Relaxed structures: Fe

Films of Fe with (001) faces were cut to different thicknesses. Each has the bulk's composition, and bare surfaces. The in-plane lattice was held at the bulk's, and all atoms relaxed.

The (001) surface of Fe (Im-3m), 4.2 Å film, spin-polarized, relaxed in PBE (GPAW):
3
Lattice="2.8402 0 0 0 2.8402 0 0 0 15.8302" pbc="T T F"
Fe 1.42 1.42 6.507
Fe 0 0 7.915
Fe 1.42 1.42 9.324

The (001) surface of Fe (Im-3m), 12.7 Å film, spin-polarized, relaxed in PBE (GPAW):
9
Lattice="2.8402 0 0 0 2.8402 0 0 0 24.3207" pbc="T T F"
Fe 1.42 1.42 6.456
Fe 0 0 7.851
Fe 1.42 1.42 9.316
Fe 0 0 10.741
Fe 1.42 1.42 12.16
Fe 0 0 13.58
Fe 1.42 1.42 15.004
Fe 0 0 16.47
Fe 1.42 1.42 17.865
